Orthorhombic Ni2In from first principles

This crystal was modelled from Ni2In (P63/mmc) by relaxing it anew from a structure of space group Cmcm.

How was it computed?
VASP relaxed the cell in r2SCAN, with PBE PAW potentials (Ni, In_d), a 450 eV cutoff, Gaussian smearing of 0.1 eV. That geometry also served for the hybrid HSE06 (VASP). A copy was also relaxed with the machine-learned potential PET-OMat-S.

Computing times, on virtual CPUs of a shared Intel Xeon server
Method | k-points | One run
r2SCAN (VASP) | 10×10×9 | 3.9 min on 6 CPUs
rSCAN (VASP) | 10×10×9 | 5.5 min on 4 CPUs
mBEEF (VASP) | 10×10×9 | 3.6 min on 12 CPUs
HSE06 (VASP) | 8×8×8 | 56 min on 16 CPUs
PET-OMat-S | n/a | under 1 s on 1 CPU
One run is the wall time to compute the 6-atom cell from scratch, at fixed geometry with those k-points, plus any analysis of its bands, orbitals and charges, which differs between methods. HSE06 (VASP) takes its exact exchange from every second k-point along each axis.

The properties listed below are for a state with no moment on Ni. HSE06 tends to make a metal's bands too wide and its moments too large, so a GGA is often nearer to measurement. The density of states is a broadened average over interpolated bands, and can be 20% or more from the value at the Fermi level itself.

Where are the atoms?
The crystal is orthorhombic, Cmcm (No. 63), with a = 3.569 Å, b = 11.588 Å, c = 3.927 Å. Its sites are Ni 4c (0, 0.0904, 3/4), 4c (0, 0.2525, 1/4); In 4c (0, 0.5948, 1/4).

What does the calculation predict?
Formation energy (eV/atom): r2SCAN gives −0.041, PET-OMat-S gives −0.043
Volume per atom (Å³): r2SCAN gives 13.53, PET-OMat-S gives 13.90
Bulk modulus (GPa): PET-OMat-S gives 136
Density of states at E_F (states/eV per atom): r2SCAN gives 0.69, HSE06 gives 0.36

It has no band gap in r2SCAN, and the states at the Fermi level are mainly Ni d. It has none in HSE06 either.

What is known of its stability?
At 0 K, PET-OMat-S finds no imaginary vibration in a supercell of 48 atoms. In r2SCAN another structure, of space group P-3m1, lies 9 meV/atom lower.